Relaxed structures: Ca5Ga2As6

Biaxial strain was applied to Ca5Ga2As6 in the (100) plane. Positive strain is tensile. The atoms and the rest of the lattice relaxed, so that the only stress is the imposed one.

Ca5Ga2As6 (Pbam), relaxed in r2SCAN (VASP):
{"group": "Pbam", "cell": {"a": 11.389, "b": 13.178, "c": 4.153}, "sites": [["As", "4g", 0.0194, 0.9069, 0], ["As", "4g", 0.1564, 0.5976, 0], ["As", "4h", 0.161, 0.3184, 0.5], ["Ca", "2d", 0, 0.5, 0.5], ["Ca", "4h", 0.0892, 0.7517, 0.5], ["Ca", "4h", 0.1751, 0.0144, 0.5], ["Ga", "4g", 0.1716, 0.212, 0]]}

Ca5Ga2As6 (Pbam), relaxed in PBEsol (GPAW):
{"group": "Pbam", "cell": {"a": 11.268, "b": 13.054, "c": 4.138}, "sites": [["As", "4g", 0.0216, 0.9063, 0], ["As", "4g", 0.1547, 0.5964, 0], ["As", "4h", 0.162, 0.3214, 0.5], ["Ca", "2d", 0, 0.5, 0.5], ["Ca", "4h", 0.0887, 0.7514, 0.5], ["Ca", "4h", 0.1741, 0.0164, 0.5], ["Ga", "4g", 0.1711, 0.2132, 0]]}

Ca5Ga2As6 (Pbam), -2.4% biaxial strain in the (100) plane, relaxed in r2SCAN (VASP):
{"group": "Pbam", "cell": {"a": 11.515, "b": 12.861, "c": 4.053}, "sites": [["As", "4g", 0.016, 0.9054, 0], ["As", "4g", 0.157, 0.5952, 0], ["As", "4h", 0.1626, 0.3209, 0.5], ["Ca", "2d", 0, 0.5, 0.5], ["Ca", "4h", 0.0885, 0.7512, 0.5], ["Ca", "4h", 0.1747, 0.0142, 0.5], ["Ga", "4g", 0.1743, 0.2128, 0]]}

Ca5Ga2As6 (Pbam), -2.4% biaxial strain in the (100) plane, relaxed in PBEsol (GPAW):
{"group": "Pbam", "cell": {"a": 11.408, "b": 12.741, "c": 4.039}, "sites": [["As", "4g", 0.0184, 0.9046, 0], ["As", "4g", 0.1561, 0.5934, 0], ["As", "4h", 0.1634, 0.3241, 0.5], ["Ca", "2d", 0, 0.5, 0.5], ["Ca", "4h", 0.0888, 0.7505, 0.5], ["Ca", "4h", 0.1734, 0.0161, 0.5], ["Ga", "4g", 0.173, 0.2137, 0]]}

Ca5Ga2As6 (Pbam), -1.2% biaxial strain in the (100) plane, relaxed in r2SCAN (VASP):
{"group": "Pbam", "cell": {"a": 11.45, "b": 13.019, "c": 4.103}, "sites": [["As", "4g", 0.0177, 0.9061, 0], ["As", "4g", 0.1566, 0.5965, 0], ["As", "4h", 0.1619, 0.3198, 0.5], ["Ca", "2d", 0, 0.5, 0.5], ["Ca", "4h", 0.0886, 0.7515, 0.5], ["Ca", "4h", 0.1749, 0.0144, 0.5], ["Ga", "4g", 0.1731, 0.2127, 0]]}

Ca5Ga2As6 (Pbam), -1.2% biaxial strain in the (100) plane, relaxed in PBEsol (GPAW):
{"group": "Pbam", "cell": {"a": 11.335, "b": 12.897, "c": 4.088}, "sites": [["As", "4g", 0.0201, 0.9055, 0], ["As", "4g", 0.1553, 0.595, 0], ["As", "4h", 0.1627, 0.3227, 0.5], ["Ca", "2d", 0, 0.5, 0.5], ["Ca", "4h", 0.0887, 0.751, 0.5], ["Ca", "4h", 0.1739, 0.0163, 0.5], ["Ga", "4g", 0.172, 0.2135, 0]]}

Ca5Ga2As6 (Pbam), +1.2% biaxial strain in the (100) plane, relaxed in r2SCAN (VASP):
{"group": "Pbam", "cell": {"a": 11.334, "b": 13.335, "c": 4.203}, "sites": [["As", "4g", 0.0208, 0.9076, 0], ["As", "4g", 0.156, 0.5985, 0], ["As", "4h", 0.1604, 0.3172, 0.5], ["Ca", "2d", 0, 0.5, 0.5], ["Ca", "4h", 0.0895, 0.7518, 0.5], ["Ca", "4h", 0.1749, 0.0145, 0.5], ["Ga", "4g", 0.1709, 0.2116, 0]]}

Ca5Ga2As6 (Pbam), +1.2% biaxial strain in the (100) plane, relaxed in PBEsol (GPAW):
{"group": "Pbam", "cell": {"a": 11.207, "b": 13.211, "c": 4.187}, "sites": [["As", "4g", 0.0232, 0.907, 0], ["As", "4g", 0.1542, 0.5975, 0], ["As", "4h", 0.1613, 0.3201, 0.5], ["Ca", "2d", 0, 0.5, 0.5], ["Ca", "4h", 0.089, 0.7516, 0.5], ["Ca", "4h", 0.1741, 0.0165, 0.5], ["Ga", "4g", 0.1702, 0.2129, 0]]}

Ca5Ga2As6 (Pbam), +2.4% biaxial strain in the (100) plane, relaxed in r2SCAN (VASP):
{"group": "Pbam", "cell": {"a": 11.286, "b": 13.493, "c": 4.253}, "sites": [["As", "4g", 0.022, 0.9083, 0], ["As", "4g", 0.1556, 0.5991, 0], ["As", "4h", 0.1599, 0.3159, 0.5], ["Ca", "2d", 0, 0.5, 0.5], ["Ca", "4h", 0.0898, 0.7518, 0.5], ["Ca", "4h", 0.1746, 0.0146, 0.5], ["Ga", "4g", 0.1704, 0.211, 0]]}

Ca5Ga2As6 (Pbam), +2.4% biaxial strain in the (100) plane, relaxed in PBEsol (GPAW):
{"group": "Pbam", "cell": {"a": 11.151, "b": 13.367, "c": 4.237}, "sites": [["As", "4g", 0.0246, 0.9078, 0], ["As", "4g", 0.1538, 0.5985, 0], ["As", "4h", 0.1605, 0.3188, 0.5], ["Ca", "2d", 0, 0.5, 0.5], ["Ca", "4h", 0.0895, 0.7517, 0.5], ["Ca", "4h", 0.1739, 0.0166, 0.5], ["Ga", "4g", 0.1693, 0.2124, 0]]}

Ca5Ga2As6 (Pbam), +2.4% biaxial strain in the (100) plane, other dimensions held, relaxed in r2SCAN (VASP):
{"group": "Pbam", "cell": {"a": 11.39, "b": 13.493, "c": 4.253}, "sites": [["As", "4g", 0.0211, 0.9083, 0], ["As", "4g", 0.1563, 0.599, 0], ["As", "4h", 0.1595, 0.3155, 0.5], ["Ca", "2d", 0, 0.5, 0.5], ["Ca", "4h", 0.0902, 0.7518, 0.5], ["Ca", "4h", 0.1745, 0.0146, 0.5], ["Ga", "4g", 0.1706, 0.2107, 0]]}

Ca5Ga2As6 (Pbam), +2.4% biaxial strain in the (100) plane, other dimensions held, relaxed in PBEsol (GPAW):
{"group": "Pbam", "cell": {"a": 11.268, "b": 13.367, "c": 4.237}, "sites": [["As", "4g", 0.0232, 0.9076, 0], ["As", "4g", 0.1546, 0.5982, 0], ["As", "4h", 0.1602, 0.3183, 0.5], ["Ca", "2d", 0, 0.5, 0.5], ["Ca", "4h", 0.0899, 0.7517, 0.5], ["Ca", "4h", 0.1739, 0.0163, 0.5], ["Ga", "4g", 0.1698, 0.2121, 0]]}
